Hf2CoNi3Si4 (Cm)

The starting structure is that of HfNi2Si2 (I4/mmm), with 1/4 of the Ni replaced by Co in one ordered arrangement.

How was it computed?
The DFT code relaxed the cell in PBEsol, with the DFT code's soft PAW datasets, plane waves to 420 eV, Gaussian smearing of 0.1 eV. A copy was also relaxed with the machine-learned potential PET-OMat-S.

Computing times, on virtual CPUs of a shared Intel Xeon (Granite Rapids) server
Method | k-points | One run
PBEsol | 10×10×5 | 98 s on 6 CPUs
r2SCAN | 10×10×5 | 7.4 min on 1 CPU
PET-OMat-S | n/a | under 1 s on 1 CPU
One run is the wall time to compute the 10-atom cell from scratch, at fixed geometry with those k-points, plus any analysis of its bands, orbitals and charges, which differs between methods.

The density of states is a broadened average over interpolated bands, and can be 20% or more from the value at the Fermi level itself. The properties listed below are for a state with no moment on Co or Ni.

Where are the atoms?
The crystal is monoclinic (Cm). Its primitive cell in fractional coordinates:
a, b, c = 5.468, 5.468, 7.414 Å; α, β, γ = 109.85°, 109.85°, 39.61°
Si 0.6202 0.6202 0.8103
Si 0.3805 0.3805 0.6918
Si 0.6189 0.6189 0.3094
Si 0.3801 0.3801 0.1883
Co 0.2487 0.2487 0.8741
Ni 0.7504 0.7504 0.6263
Ni 0.2516 0.2516 0.3756
Ni 0.7492 0.7492 0.1238
Hf 0.9976 0.9976 0.9985
Hf 0.0029 0.0029 0.5019

What does the calculation predict?
Property | Method and value
Formation energy (eV/atom) | PBEsol gives −0.816, PET-OMat-S gives −0.741
Volume per atom (Å³) | PBEsol gives 13.18, PET-OMat-S gives 13.49
Bulk modulus (GPa) | PET-OMat-S gives 176
Density of states at E_F (states/eV per atom) | PBEsol gives 0.72

It has no band gap in PBEsol.

What is known of its stability?
At 0 K, PET-OMat-S finds no imaginary vibration in a supercell of 80 atoms.